Relaxed structures: FeSi2

In FeSi2, one Fe atom in 8 (site 2 of 2) was replaced by Cu or Rh. All runs used one cell of 24 atoms, in which the atoms and the lattice relaxed.

Cu substituting for Fe (site 2 of 2) in FeSi2 (Cmce), 1 in 8, relaxed in r2SCAN:
24
Lattice="4.9873 -3.8656 -0.0402 4.9873 3.8656 0.0402 0 0.0809 7.7872" pbc="T T T"
Si 3.706 1.758 0.361
Si 6.269 1.758 0.361
Cu 4.987 -2.252 1.538
Si 3.683 -0.234 1.789
Si 6.292 -0.234 1.789
Si 1.274 -0.302 2.079
Si 8.701 -0.302 2.079
Fe 4.987 1.554 2.428
Si 3.657 -2.052 3.565
Si 6.317 -2.052 3.565
Fe 2.805 0.066 3.896
Fe 7.169 0.066 3.896
Si 3.727 2.168 4.29
Si 6.248 2.168 4.29
Fe 4.987 -1.472 5.321
Si 1.278 0.369 5.687
Si 8.696 0.369 5.687
Si 3.744 0.377 6.005
Si 6.231 0.377 6.005
Fe 4.987 2.416 6.316
Si 3.72 -1.753 7.385
Si 6.255 -1.753 7.385
Fe 2.274 0.007 7.758
Fe 7.701 0.007 7.758

Cu substituting for Fe (site 2 of 2) in FeSi2 (Cmce), 1 in 8, relaxed in PBEsol:
24
Lattice="4.9704 -3.8668 -0.0388 4.9704 3.8668 0.0388 0 0.0783 7.779" pbc="T T T"
Si 3.692 1.76 0.367
Si 6.248 1.76 0.367
Cu 4.97 -2.274 1.516
Si 3.674 -0.242 1.787
Si 6.267 -0.242 1.787
Si 1.268 -0.312 2.087
Si 8.673 -0.312 2.087
Fe 4.97 1.544 2.43
Si 3.645 -2.055 3.552
Si 6.296 -2.055 3.552
Fe 2.8 0.066 3.894
Fe 7.141 0.066 3.894
Si 3.712 2.168 4.292
Si 6.228 2.168 4.292
Fe 4.97 -1.467 5.311
Si 1.27 0.372 5.678
Si 8.671 0.372 5.678
Si 3.732 0.379 6.001
Si 6.209 0.379 6.001
Fe 4.97 2.421 6.314
Si 3.702 -1.747 7.366
Si 6.239 -1.747 7.366
Fe 2.256 0.009 7.753
Fe 7.685 0.009 7.753

Rh substituting for Fe (site 2 of 2) in FeSi2 (Cmce), 1 in 8, spin-polarized, relaxed in r2SCAN:
24
Lattice="4.962 -3.876 0.0249 4.962 3.876 -0.0249 0 -0.0501 7.8113" pbc="T T T"
Si 3.689 1.768 0.35
Si 6.235 1.768 0.35
Rh 4.962 -2.389 1.463
Si 3.68 -0.265 1.791
Si 6.244 -0.265 1.791
Si 1.295 -0.411 2.151
Si 8.629 -0.411 2.151
Fe 4.962 1.531 2.396
Si 3.659 -2.154 3.608
Si 6.265 -2.154 3.608
Fe 2.787 -0.059 3.931
Fe 7.137 -0.059 3.931
Si 3.701 2.059 4.262
Si 6.223 2.059 4.262
Fe 4.962 -1.539 5.399
Si 1.253 0.276 5.684
Si 8.671 0.276 5.684
Si 3.704 0.31 6.027
Si 6.22 0.31 6.027
Fe 4.962 2.325 6.324
Si 3.648 -1.778 7.377
Si 6.276 -1.778 7.377
Fe 2.157 -0.036 7.802
Fe 7.767 -0.036 7.802

Rh substituting for Fe (site 2 of 2) in FeSi2 (Cmce), 1 in 8, spin-polarized, relaxed in PBEsol:
24
Lattice="4.9368 -3.8769 0.0197 4.9368 3.8769 -0.0197 0 -0.0398 7.8057" pbc="T T T"
Si 3.67 1.767 0.357
Si 6.203 1.767 0.357
Rh 4.937 -2.398 1.45
Si 3.663 -0.278 1.782
Si 6.21 -0.278 1.782
Si 1.281 -0.415 2.154
Si 8.593 -0.415 2.154
Fe 4.937 1.514 2.419
Si 3.643 -2.143 3.592
Si 6.231 -2.143 3.592
Fe 2.784 -0.038 3.915
Fe 7.09 -0.038 3.915
Si 3.677 2.077 4.28
Si 6.197 2.077 4.28
Fe 4.937 -1.531 5.391
Si 1.247 0.292 5.679
Si 8.626 0.292 5.679
Si 3.686 0.318 6.024
Si 6.187 0.318 6.024
Fe 4.937 2.339 6.322
Si 3.626 -1.771 7.362
Si 6.247 -1.771 7.362
Fe 2.144 -0.028 7.802
Fe 7.73 -0.028 7.802
